Crystal record: Na2Mg2SbP (P4/nmm)

This crystal was built from NaMgSb (P4/nmm) by making a 2 + 2 superlattice of Sb and P (001) planes.

Structure relaxed by r2SCAN in the program VASP. Also run on that structure: the hybrid HSE06 (VASP).

Computing times, on virtual CPUs of a shared Intel Xeon server
Method | k-points | One run
r2SCAN (VASP) | 6×6×2 | not given
LAK (VASP) | 6×6×2 | not given
TASK (GPAW) | 6×6×2 | 7.8 min on 6 CPUs
CAM-B3LYP (VASP) | 3×3×1 | not given
HSE06 (VASP) | 3×3×1 | not given
One run is the wall time to compute the 12-atom cell from scratch, at fixed geometry with those k-points, plus any analysis of its bands, orbitals and charges, which differs between methods.

Spin-orbit coupling is left out of the properties listed below, though the crystal holds Sb. The formation energy's elemental references include orthorhombic P. For the thermal conductivity, force constants were fitted to randomly displaced supercells, with k-meshes of their own, for the phonons' Boltzmann equation with three-phonon, four-phonon and isotope scattering. The crystal is perfect, ordered and at its 0 K volume, and conduction and scattering by electrons are left out. With r2SCAN or PBEsol, half of about 90 measured crystals came within a fifth and nine in ten within a factor of 2, not counting the softest and most anharmonic, for which no value is given. Heat that tunnels between modes is added, by Wigner's formula. Where no program gave Born charges under r2SCAN, PBEsol's were used, which in eleven tests changed a value by up to 4%. Where vibrations are sensitive to thermal motion, as here, PBEsol has typically come out a sixth too low. A random alloy can conduct several times less than an ordered one, and tens of times less if its masses differ widely.

The crystal is tetragonal (P4/nmm). Its primitive cell in extended XYZ format, in Å:
12
Lattice="4.4819 0 0 0 4.4819 0 0 0 14.4857" pbc="T T T"
Na 2.241 0 2.91
Na 2.241 0 9.64
Na 0 2.241 4.845
Na 0 2.241 11.575
Mg 0 0 0
Mg 0 0 7.243
Mg 2.241 2.241 0
Mg 2.241 2.241 7.243
P 2.241 0 5.88
P 0 2.241 8.605
Sb 2.241 0 12.718
Sb 0 2.241 1.768

Method | Band gap (eV) | Formation energy (eV/atom) | Volume per atom (Å³) | Mean lattice thermal conductivity at 300 K (W/(m K))
r2SCAN | 1.54 | −0.690 | 24.25 | 1.48
HSE06 | 1.67 | n/a | n/a | n/a

In r2SCAN the gap is indirect; the valence edge is mainly Sb p. CAM-B3LYP typically makes a semiconductor's gap 2.5 eV too wide. The hybrid CAM-B3LYP in the program VASP disagrees on the band gap, giving 4.32 eV. TASK in the program GPAW disagrees on the band gap, giving 2.41 eV.

At 0 K, PBEsol in the program VASP finds no imaginary vibration at the zone centre, though the machine-learned potential PET-OMat-S finds a vibration that is very soft or unstable.